Computed properties of ZrSi7C8 (R3m)

ZrSi7C8 was modelled from SnSi7C8 (R3m; itself made from SiC by substitution) by replacing Sn by Zr.

How was it computed?
We optimised the atoms and lattice with plane-wave PBE in VASP, keeping the symmetry. For comparison we relaxed it with the machine-learned potential SevenNet-l3i5.

Computing times, on virtual CPUs of a shared server
Method | k-points | One run
PBE (VASP) | 11×11×11 | 2.7 min on 8 CPUs
SevenNet-l3i5 | n/a | 1 s on 1 CPU
One run is the wall time to compute the 16-atom cell from scratch, at fixed geometry with those k-points, plus any analysis of its bands, orbitals and charges, which differs between methods.

A machine-learned potential finds that this structure, once disturbed, distorts and gains at least 25 meV per atom. The formation energy's elemental references include diamond-cubic C.

Where are the atoms?
The crystal is trigonal (R3m). Its primitive cell in POSCAR format:
ZrSi7C8
1.0
-1.5712 -2.7214 0
3.1424 0 0
-1.5712 0.9071 20.9224
C Si Zr
8 7 1
Direct
0.0334 0.0668 0.1002
0.5275 0.0549 0.5824
0.9006 0.8011 0.7017
0.2864 0.5728 0.8592
0.154 0.308 0.462
0.6598 0.3196 0.9793
0.7402 0.4803 0.2205
0.447 0.894 0.341
0.1235 0.2471 0.3706
0.6292 0.2585 0.8877
0.4166 0.8333 0.2499
0.0029 0.0058 0.0088
0.4971 0.9942 0.4913
0.7098 0.4196 0.1294
0.8707 0.7413 0.612
0.2504 0.5007 0.7511

What does the calculation predict?
Property | Method and value
Band gap (eV) | PBE gives 0.90
Formation energy (eV/atom) | PBE gives −0.174, SevenNet-l3i5 gives −0.160
Volume per atom (Å³) | PBE gives 11.18, SevenNet-l3i5 gives 11.22
Bulk modulus (GPa) | SevenNet-l3i5 gives 186

In PBE the gap is indirect; the valence edge is mainly C p; the conduction edge is mainly Zr d.

What is known of its stability?
At 0 K, SevenNet-l3i5 finds no imaginary vibration in a supercell of 64 atoms.